Computed properties of Fe2CoIn (P4/mmm)

This crystal was modelled from Fe2CoAl (P4/mmm; itself made from CoFe by substitution) by replacing Al by In.

Method
The geometry is from PBE (our DFT code, 420 eV cutoff) under symmetry constraints. Single-point runs followed with revTPSS (VASP). Values from the machine-learned potential PET-OMat-S follow a separate relaxation.

Computing times, on virtual CPUs of a shared Intel Xeon (Granite Rapids) server
Method | k-points | One run
PBE (our DFT code) | 11×11×10 | 2 min on 1 CPU
revTPSS (VASP) | 11×11×10 | not given
PET-OMat-S | n/a | 1 s on 1 CPU
One run is the wall time to compute the 4-atom cell from scratch, at fixed geometry with those k-points, plus any analysis of its bands, orbitals and charges, which differs between methods.

The density of states is a broadened average over interpolated bands, and can be 20% or more from the value at the Fermi level itself. The Fermi velocity is from interpolated bands, which at times puts it 10 to 20% too low. Bulk Fe2CoIn was computed with parallel spins. At its relaxed geometry under PBE, the lower of two antiparallel starts ends about 85 meV per magnetic atom higher, and no other order was tried.

Properties
Property | PBE | PET-OMat-S | revTPSS
Formation energy (eV/atom) | 0.174 | 0.167 | n/a
Spin moment per atom (μB) | 1.56 | n/a | 1.64
Volume per atom (Å³) | 13.68 | 13.64 | n/a
Bulk modulus (GPa) | 146 | 135 | n/a
Density of states at E_F (states/eV per atom) | 0.83 | n/a | 0.71
Shear modulus (GPa) | 56 | 53 | n/a
Highest phonon at Γ (cm⁻¹) | 250 | 249 | n/a
Mean Fermi velocity (10⁵ m/s) | 2.3 | n/a | 3.0

It has no band gap in PBE, and the states at the Fermi level are mainly Fe d and Co d.

Stability
At 0 K, PBE finds no imaginary vibration at the zone centre. In PBE it is unstable against its elements.

Structure
The crystal is tetragonal, P4/mmm (No. 123), with a = 3.725 Å, c = 3.944 Å. Its sites are In 1d (1/2, 1/2, 1/2); Fe 2f (0, 1/2, 0); Co 1b (0, 0, 1/2).